Sr3CaN2F2 (R-3m)

Sr3CaN2F2 was built from Sr2NF (Fd-3m) by replacing 25% of the Sr by Ca in an ordered pattern.

How was it computed?
The geometry is from r2SCAN (500 eV cutoff) under symmetry constraints. Values from the hybrid HSE06, PBEsol and the machine-learned potential PET-MAD-S 1.6 follow a separate relaxation.

Computing times, on virtual CPUs of a shared Intel Xeon server
Method | k-points | One run
r2SCAN | 4×4×4 | 1.9 min on 1 CPU
PBEsol | 4×4×4 | 74 s on 1 CPU
r2SCAN+D3(BJ)-ATM | 4×4×4 | 61 s on 1 CPU
DD-r2SCANH | 2×2×2 | 2.1 min on 1 CPU
HSE06 | 2×2×2 | 71 s on 1 CPU
PET-MAD-S 1.6 | n/a | under 1 s on 1 CPU
One run is the wall time to compute the 16-atom cell from scratch, at fixed geometry with those k-points, plus any analysis of its bands, orbitals and charges, which differs between methods. One run of DD-r2SCANH leaves out the run for its permittivity. Semilocal runs correct the energies, forces and stresses of HSE06 for a coarse k-mesh, and a single run's time leaves them out.

The HSE06 k-mesh is coarse, which can put its gap about 0.05 eV off.

Where are the atoms?
Trigonal, R-3m (No. 166, hexagonal axes), with a = 7.387 Å, c = 18.383 Å
N 9d (0, 1/2, 1/2), 3a (0, 0, 0)
F 9e (0, 1/2, 0), 3b (0, 0, 1/2)
Sr 18h (0.1579, 0.3159, 0.0842)
Ca 6c (0, 0, 0.2293)

Sr has 3 F at 2.68 to 2.71 and 3 N at 2.55 to 2.57 Å; Ca has 3 F at 2.86 and 3 N at 2.42 Å.

What does the calculation predict?
Property | r2SCAN | HSE06 | PBEsol | PET-MAD-S 1.6
Band gap (eV) | 1.80 | 2.51 | 1.48 | n/a
Formation energy (eV/atom) | −2.105 | −1.913 | −1.956 | −2.130
Volume per atom (Å³) | 18.10 | 18.19 | 17.72 | 18.20
Bulk modulus (GPa) | n/a | 62 | 64 | 60
Harmonic-mean electron mass (m_e) | 0.398 | 0.377 | 0.351 | n/a
Mean electronic permittivity | 4.21 | n/a | 4.69 | n/a

In r2SCAN the gap is direct; the valence edge is mainly N p; the conduction edge is mainly Sr s and Sr d. The hybrid DD-r2SCANH in a DFT program disagrees on the band gap, giving 3.28 eV.

What is known of its stability?
At 0 K, r2SCAN finds it unstable, with imaginary vibration at the zone centre (down to 78i cm⁻¹).